Tetragonal BaPr2Sc2O7 from first principles

This crystal was built from SrPr2Sc2O7 (I4/mmm) by replacing Sr by Ba.

How was it computed?
Structure relaxed by PBEsol in the program VASP. Relaxed separately: the machine-learned potential MACE-MPA-0.

Computing times, on virtual CPUs of a shared AMD EPYC server
Method | k-points | One run
PBEsol (VASP) | 8×8×8 | 16 min on 16 CPUs
r2SCAN (VASP) | 8×8×8 | 19 min on 12 CPUs
MACE-MPA-0 | n/a | under 1 s on 1 CPU
One run is the wall time to compute the 12-atom cell from scratch, at fixed geometry with those k-points, plus any analysis of its bands, orbitals and charges, which differs between methods.

A machine-learned potential finds that this structure, once disturbed, distorts and gains at least 33 meV per atom. PBEsol often misses the gap of magnetic compounds like this one. PBEsol: Without U the 4f levels lie too near the Fermi level. The density of states is a broadened average over interpolated bands, and can be 20% or more from the value at the Fermi level itself. The spins were started parallel, and another order may lie lower.

Where are the atoms?
The crystal is tetragonal (I4/mmm). Its primitive cell in extended XYZ format, in Å:
12
Lattice="0 -4.0487 0 -4.0487 0 0 2.0243 -2.0243 -10.217" pbc="T T T"
O -2.024 -2.024 0
O -2.024 -2.024 -4.296
O 0 -4.049 -5.921
O -2.024 -4.049 -7.932
O 0 -2.024 -2.285
O 0 -2.024 -7.932
O -2.024 -4.049 -2.285
Sc -2.024 -2.024 -2.066
Sc 0 -4.049 -8.151
Ba 0 0 0
Pr -2.024 -2.024 -6.458
Pr 0 -4.049 -3.759

What does the calculation predict?
Property | Method and value
Formation energy (eV/atom) | PBEsol gives −3.406, MACE-MPA-0 gives −3.456
Spin moment per atom (μB) | PBEsol gives 0.33
Volume per atom (Å³) | PBEsol gives 13.96, MACE-MPA-0 gives 14.65
Density of states within 0.4 eV of E_F (states/eV per atom) | PBEsol gives 0.94

It has no band gap in PBEsol, and the states at the Fermi level are mainly Pr f.

What is known of its stability?
At 0 K, MACE-MPA-0 finds it unstable, with imaginary vibration at the zone centre (down to 53i cm⁻¹).